Computed properties of Cd2I3Br (Pm)

This crystal was modelled from CdBr2 (R-3m) by replacing 75% of the Br by I in an ordered pattern.

The geometry is from HSE06+D3 (VASP, 450 eV cutoff) under symmetry constraints. Single-point runs followed with MS-PBEl (VASP). Values from r2SCAN+D3(BJ) (our DFT code) follow a separate relaxation.

Computing times, on virtual CPUs of a shared AMD EPYC server
Method | k-points | One run
HSE06+D3 (VASP) | 5×3×2 | not given
r2SCAN+D3(BJ) (our DFT code) | 6×4×2 | 85 s on 2 CPUs
MS-PBEl (VASP) | 6×4×2 | not given
HSEsol (VASP) | 3×2×1 | not given
One run is the wall time to compute the 12-atom cell from scratch, at fixed geometry with those k-points, plus any analysis of its bands, orbitals and charges, which differs between methods. Semilocal runs correct the energies, forces and stresses of HSE06+D3 (VASP) for a coarse k-mesh, and a single run's time leaves them out.

Spin-orbit coupling is left out of the properties listed below, though the crystal holds I. The formation energy's elemental references include the Br2 molecule and the I2 molecule. HSE06+D3 (VASP): In tests on layered crystals, this functional mostly had a layer's own lattice within 1%, but put the layers 2 to 3% too far apart. MS-PBEl is a meta-GGA “made simple”, meant for molecules on metals. MS-PBEl typically makes a semiconductor's gap 0.7 eV too narrow. The HSE06+D3 k-mesh is coarse, which can put its gap about 0.05 eV off.

The crystal is monoclinic (Pm). Its primitive cell in fractional coordinates:
a, b, c = 4.224, 7.283, 14.104 Å; α, β, γ = 99.83°, 90°, 90°
Br 0 0.8711 0.6103
Br 0.5 0.203 0.1102
I 0.5 0.3737 0.6272
I 0 0.129 0.3785
I 0.5 0.6265 0.3795
I 0 0.7084 0.1261
I 0 0.291 0.8785
I 0.5 0.7933 0.8782
Cd 0 0.002 0.0033
Cd 0.5 0.4982 0.0017
Cd 0.5 0.9997 0.5022
Cd 0 0.5041 0.5041

At 0 K, rVV10 in our DFT code finds no imaginary vibration at the zone centre. Its HSE06+D3 energy of mixing from CdBr2 and CdI2 in the R-3m structure is +6 meV/atom.

Property | HSE06+D3 | r2SCAN+D3(BJ) | MS-PBEl
Band gap (eV) | 3.36 | 2.82 | 2.77
Formation energy (eV/atom) | n/a | −1.020 | n/a
Volume per atom (Å³) | 35.62 | 34.62 | n/a
Harmonic-mean hole mass (m_e) | n/a | 0.83 | n/a

In HSE06+D3 the gap is nearly direct in this ordered cell; the valence edge is mainly I p. rVV10 in our DFT code disagrees on the band gap, giving 1.93 eV.